Computed properties of Mo4IrPt2Ni (Amm2)

Mo4IrPt2Ni was built from Mo4RhPt2Ni (Amm2; itself made from MoPt by substitution) by replacing Rh by Ir.

VASP relaxed the cell in r2SCAN, with PBE PAW potentials (Ni, Mo_sv, Ir, Pt), a 500 eV cutoff, Gaussian smearing of 0.1 eV. That geometry also served for LDA (GPAW). A copy was also relaxed with the machine-learned potential MACE-MPA-0.

Computing times, on virtual CPUs of a shared Intel Xeon server
Method | k-points | One run
r2SCAN (VASP) | 8×8×8 | not given
r2SCAN (GPAW) | 8×8×8 | 6.4 min on 8 CPUs
LDA (GPAW) | 8×8×8 | 7 min on 4 CPUs
TM (VASP) | 8×8×8 | not given
TPSS (VASP) | 8×8×8 | not given
MACE-MPA-0 | n/a | under 1 s on 1 CPU
One run is the wall time to compute the 8-atom cell from scratch, at fixed geometry with those k-points, plus any analysis of its bands, orbitals and charges, which differs between methods.

The properties listed below are for a state with no moment on Ni. The density of states is a broadened average over interpolated bands, and can be 20% or more from the value at the Fermi level itself.

Method | Formation energy (eV/atom) | Volume per atom (Å³) | Bulk modulus (GPa) | Density of states at E_F (states/eV per atom)
r2SCAN | −0.107 | 14.67 | n/a | 0.91
MACE-MPA-0 | −0.144 | 14.68 | 261 | n/a
LDA | n/a | n/a | n/a | 0.99

It has no band gap in r2SCAN.

At 0 K, MACE-MPA-0 finds no imaginary vibration in a supercell of 64 atoms.

The crystal is orthorhombic (Amm2). Its primitive cell in POSCAR format:
Mo4IrPt2Ni
1.0
4.4559 0 0
0 2.747 4.7931
0 -2.747 4.7931
Ni Mo Ir Pt
1 4 1 2
Direct
0.5 0.1668 0.1668
0 0.3265 0.3265
0.5 0.6685 0.6685
0 0.831 0.3333
0 0.3333 0.831
0 0.8361 0.8361
0.5 0.1689 0.6691
0.5 0.6691 0.1689